Orthorhombic Co2MoSi3 from first principles

The starting structure is that of MoPt2Si3 (Pmc21), with Pt replaced by Co.

Method
VASP relaxed the atoms and the lattice in PBE, with PBE PAW potentials (Si, Co, Mo_pv), a 520 eV cutoff, Gaussian smearing of 0.1 eV and 8×3×5 k-points along the computed cell's own vectors. The spins are collinear and spin–orbit coupling is left out, so no moment has an orbital part. An atom's moment is the part within a sphere round it, so the atoms' moments needn't add up to the cell's. In a test, a search of spin orders like the one below ended with antiparallel spins for three in four known antiferromagnets, and with parallel ones for seven in eight ferromagnets.

Computing times, on virtual CPUs of a shared Intel Xeon server
Method | k-points | Work | Runs | Total CPU time
PBE (VASP) | 8×3×5 | 1 cell of 12 atoms, relaxed | 7 | 4.5 h
A total includes any relaxation, mostly from another method's geometry, and further runs for band edges, spin states, other properties or references, whose cells and meshes can differ.

The PBE formation energy is against the pure elements, each relaxed by the same method, and has no fitted corrections. In a test on known compounds, such values lay typically 0.05 eV per atom from measured enthalpies, and over 0.18 in one case of ten. It doesn't show whether the crystal is stable against other compounds.

Results
Net spin moment of the 12-atom cell: PBE gives 1.46 μB
Formation energy: PBE gives −0.387 eV/atom
Volume: PBE gives 12.88 Å³ per atom

In PBE the state given has parallel spins, and no gap or one of under 0.1 eV. Its spins started with sizes of 2.5 μB on Co. The crystal was first relaxed from a start with parallel spins, and two other patterns of signs were then tried at that geometry. The first state is the one given. The nearest other had no atom with a moment of 0.1 μB or more, with a net moment of 0.00 μB for this cell, and lay 5 meV per atom of Co above it. So small a difference leaves the true order open. The relaxation kept the symmetry of the atoms and their starting spins. Any distortions of under 0.02 Å were then averaged out.

Structure
The crystal is orthorhombic (Pmc21). Its 12-atom cell in extended XYZ format, in Å:
12
Lattice="3.4424 0 0 0 8.7309 0 0 0 5.144" pbc="T T T"
Si 1.721 3.574 0.744
Si 1.721 6.887 0.996
Si 0 0.912 1.737
Si 1.721 5.157 3.316
Si 1.721 1.844 3.568
Si 0 7.819 4.309
Co 0 2.365 5.125
Co 1.721 0.317 0.13
Co 0 6.366 2.553
Co 1.721 8.414 2.702
Mo 0 5.249 0.019
Mo 0 3.482 2.591

Spin moments in μB, in the same order of atoms:
PBE: 0.00 0.00 0.00 0.00 0.00 0.00 0.36 0.28 0.36 0.28 0.09 0.09